Relaxed structures: CsPbAs

Superlattices of CsPbAs and CsPbP were built with (0001) interfaces. Each has n planes of As and then n of P, and n was varied. Indices refer to the conventional cell of the ordered crystal (R3m). Each stands free: its atoms and lattice relaxed, so the two kinds of layer share one in-plane lattice. The two pure crystals are given unstrained, in the same structure.

CsPbAs (R3m), relaxed in PBEsol (VASP):
{"group": "R3m", "cell": {"a": 4.353, "c": 20.127}, "sites": [["As", "3a", 0, 0, 0.2174], ["Cs", "3a", 0, 0, 0.0009], ["Pb", "3a", 0, 0, 0.4853]]}

CsPbAs (R3m), relaxed in r2SCAN (VASP):
{"group": "R3m", "cell": {"a": 4.387, "c": 20.617}, "sites": [["As", "3a", 0, 0, 0.2165], ["Cs", "3a", 0, 0, 0.0011], ["Pb", "3a", 0, 0, 0.486]]}

CsPbAs (R3m), relaxed in LAK (VASP):
{"group": "R3m", "cell": {"a": 4.5, "c": 20.811}, "sites": [["As", "3a", 0, 0, 0.2165], ["Cs", "3a", 0, 0, 0.0008], ["Pb", "3a", 0, 0, 0.4863]]}

Cs2Pb2AsP (R3m), 1 + 1 superlattice, relaxed in PBEsol (VASP):
{"group": "R3m", "cell": {"a": 4.288, "c": 40.231}, "sites": [["As", "3a", 0, 0, 0.609], ["Cs", "3a", 0, 0, 0.0012], ["Cs", "3a", 0, 0, 0.4987], ["P", "3a", 0, 0, 0.1084], ["Pb", "3a", 0, 0, 0.2423], ["Pb", "3a", 0, 0, 0.744]]}

Cs2Pb2AsP (R3m), 1 + 1 superlattice, relaxed in r2SCAN (VASP):
{"group": "R3m", "cell": {"a": 4.323, "c": 41.212}, "sites": [["As", "3a", 0, 0, 0.3915], ["Cs", "3a", 0, 0, 0.501], ["Cs", "3a", 0, 0, 0.9988], ["P", "3a", 0, 0, 0.8921], ["Pb", "3a", 0, 0, 0.2557], ["Pb", "3a", 0, 0, 0.7573]]}

Cs2Pb2AsP (R3m), 1 + 1 superlattice, relaxed in LAK (VASP):
{"group": "R3m", "cell": {"a": 4.427, "c": 41.591}, "sites": [["As", "3a", 0, 0, 0.3914], ["Cs", "3a", 0, 0, 0.5015], ["Cs", "3a", 0, 0, 0.9989], ["P", "3a", 0, 0, 0.892], ["Pb", "3a", 0, 0, 0.2554], ["Pb", "3a", 0, 0, 0.7572]]}

Cs2Pb2AsP (R3m), 2 + 2 superlattice, relaxed in HSE06 (VASP):
{"group": "R3m", "cell": {"a": 4.31, "c": 82.752}, "sites": [["As", "3a", 0, 0, 0.4462], ["As", "3a", 0, 0, 0.6951], ["Cs", "3a", 0, 0, 0.2502], ["Cs", "3a", 0, 0, 0.5013], ["Cs", "3a", 0, 0, 0.7502], ["Cs", "3a", 0, 0, 0.9991], ["P", "3a", 0, 0, 0.1965], ["P", "3a", 0, 0, 0.9455], ["Pb", "3a", 0, 0, 0.129], ["Pb", "3a", 0, 0, 0.3779], ["Pb", "3a", 0, 0, 0.6271], ["Pb", "3a", 0, 0, 0.8782]]}

Cs2Pb2AsP (R3m), 2 + 2 superlattice, relaxed in PBEsol (VASP):
{"group": "R3m", "cell": {"a": 4.287, "c": 80.469}, "sites": [["As", "3a", 0, 0, 0.3051], ["As", "3a", 0, 0, 0.554], ["Cs", "3a", 0, 0, 0.0011], ["Cs", "3a", 0, 0, 0.25], ["Cs", "3a", 0, 0, 0.4988], ["Cs", "3a", 0, 0, 0.7499], ["P", "3a", 0, 0, 0.0547], ["P", "3a", 0, 0, 0.8036], ["Pb", "3a", 0, 0, 0.1214], ["Pb", "3a", 0, 0, 0.3726], ["Pb", "3a", 0, 0, 0.6217], ["Pb", "3a", 0, 0, 0.8706]]}

Cs2Pb2AsP (R3m), 2 + 2 superlattice, relaxed in r2SCAN (VASP):
{"group": "R3m", "cell": {"a": 4.323, "c": 82.424}, "sites": [["As", "3a", 0, 0, 0.4463], ["As", "3a", 0, 0, 0.6952], ["Cs", "3a", 0, 0, 0.25], ["Cs", "3a", 0, 0, 0.501], ["Cs", "3a", 0, 0, 0.7499], ["Cs", "3a", 0, 0, 0.9989], ["P", "3a", 0, 0, 0.1966], ["P", "3a", 0, 0, 0.9455], ["Pb", "3a", 0, 0, 0.1292], ["Pb", "3a", 0, 0, 0.3781], ["Pb", "3a", 0, 0, 0.6273], ["Pb", "3a", 0, 0, 0.8784]]}

Cs2Pb2AsP (R3m), 2 + 2 superlattice, relaxed in LAK (VASP):
{"group": "R3m", "cell": {"a": 4.427, "c": 83.192}, "sites": [["As", "3a", 0, 0, 0.4462], ["As", "3a", 0, 0, 0.695], ["Cs", "3a", 0, 0, 0.2502], ["Cs", "3a", 0, 0, 0.5014], ["Cs", "3a", 0, 0, 0.75], ["Cs", "3a", 0, 0, 0.9988], ["P", "3a", 0, 0, 0.1967], ["P", "3a", 0, 0, 0.9455], ["Pb", "3a", 0, 0, 0.1292], ["Pb", "3a", 0, 0, 0.3779], ["Pb", "3a", 0, 0, 0.6272], ["Pb", "3a", 0, 0, 0.8784]]}

CsPbP (R3m), relaxed in PBEsol (VASP):
{"group": "R3m", "cell": {"a": 4.217, "c": 20.144}, "sites": [["Cs", "3a", 0, 0, 0.9988], ["P", "3a", 0, 0, 0.2175], ["Pb", "3a", 0, 0, 0.4873]]}

CsPbP (R3m), relaxed in r2SCAN (VASP):
{"group": "R3m", "cell": {"a": 4.255, "c": 20.629}, "sites": [["Cs", "3a", 0, 0, 0.9992], ["P", "3a", 0, 0, 0.2165], ["Pb", "3a", 0, 0, 0.4879]]}

CsPbP (R3m), relaxed in LAK (VASP):
{"group": "R3m", "cell": {"a": 4.35, "c": 20.82}, "sites": [["Cs", "3a", 0, 0, 0.0016], ["P", "3a", 0, 0, 0.7832], ["Pb", "3a", 0, 0, 0.5116]]}
